Relaxed structures: Mg2GaAl3O8

In Mg2GaAl3O8, one Mg atom in 4 was replaced by Na, Zn or In. All runs used one cell of 28 atoms, in which the atoms and the lattice relaxed.

Na substituting for Mg in Mg2GaAl3O8 (C2/m), 1 in 4, spin-polarized, relaxed in PBE (VASP):
28
Lattice="0.0182 -5.7219 -0.0061 -5.0535 2.8768 0.0121 -3.2941 0.0003 -9.6649" pbc="T T T"
O -4.141 -1.465 -8.404
O -6.771 -0.086 -8.443
O -4.086 -4.18 -8.332
O -6.577 -2.761 -8.284
Al -3.261 0.031 -7.754
Al -4.969 -2.851 -7.235
Al -6.756 -0.002 -6.647
O -3.412 -2.842 -6.087
O -5.818 -1.473 -6.058
O -5.841 1.496 -6.084
O -3.269 0.013 -5.956
Mg -4.165 -1.422 -4.829
Ga -1.647 0 -4.832
Mg -4.174 1.439 -4.826
O -5.06 -2.857 -3.703
O -2.488 -4.341 -3.575
O -2.511 -1.372 -3.601
O -4.917 -0.003 -3.572
Al -1.573 -2.843 -3.012
Al -3.36 0.007 -2.424
Al -5.068 -2.875 -1.905
O -1.752 -0.083 -1.375
O -4.189 -1.379 -1.255
O -4.243 1.336 -1.327
O -1.558 -2.759 -1.216
Ga 0.009 -2.861 -0.003
Mg -2.518 -1.423 0.003
Na -2.527 1.438 0.006

Zn substituting for Mg in Mg2GaAl3O8 (C2/m), 1 in 4, relaxed in PBE (VASP):
28
Lattice="0.0024 -5.7568 -0.0009 -5.0178 2.8805 0.0069 -3.2809 -0.0002 -9.5599" pbc="T T T"
O -6.697 -0.018 -8.408
O -4.106 -4.247 -8.284
O -6.54 -2.854 -8.263
O -4.132 -1.496 -8.31
Al -3.235 -0.004 -7.701
Al -4.965 -2.877 -7.163
Al -6.707 0 -6.609
O -3.399 -2.874 -6.037
O -5.803 -1.495 -6.018
O -5.805 1.5 -6.023
O -3.256 0 -5.905
Mg -4.148 -1.438 -4.777
Ga -1.64 0 -4.78
Mg -4.149 1.44 -4.777
O -5.04 -2.877 -3.649
O -2.491 -4.376 -3.531
O -2.493 -1.381 -3.536
O -4.897 -0.003 -3.517
Al -1.589 -2.877 -2.944
Al -3.331 0 -2.391
Al -5.061 -2.872 -1.853
O -1.756 -0.022 -1.291
O -4.191 1.371 -1.27
O -4.165 -1.38 -1.244
O -1.6 -2.858 -1.146
Ga 0.001 -2.878 0
Mg -2.508 -1.438 0.003
Zn -2.509 1.44 0.003

In substituting for Mg in Mg2GaAl3O8 (C2/m), 1 in 4, relaxed in PBE (VASP):
28
Lattice="-0.0097 -5.8637 -0.0062 -5.043 2.9234 -0.0094 -3.3374 -0.0156 -9.7534" pbc="T T T"
O -6.734 -0.085 -8.529
O -4.176 -4.343 -8.373
O -6.63 -2.896 -8.404
O -4.205 -1.515 -8.442
Al -3.312 -0.022 -7.792
Al -4.999 -2.9 -7.266
Al -6.74 -0.017 -6.71
O -3.43 -2.929 -6.151
O -5.856 -1.544 -6.134
O -5.858 1.526 -6.146
O -3.303 -0.011 -5.999
Mg -4.195 -1.478 -4.884
Ga -1.669 -0.008 -4.877
Mg -4.19 1.454 -4.881
O -5.088 -2.945 -3.77
O -2.532 -4.482 -3.623
O -2.535 -1.412 -3.635
O -4.96 -0.026 -3.618
Al -1.65 -2.938 -3.059
Al -3.391 -0.056 -2.503
Al -5.078 -2.934 -1.977
O -1.76 -0.06 -1.365
O -4.214 1.387 -1.396
O -4.185 -1.441 -1.327
O -1.656 -2.871 -1.24
Ga -0.005 -2.932 -0.003
Mg -2.526 -1.47 -0.008
In -2.521 1.462 -0.005
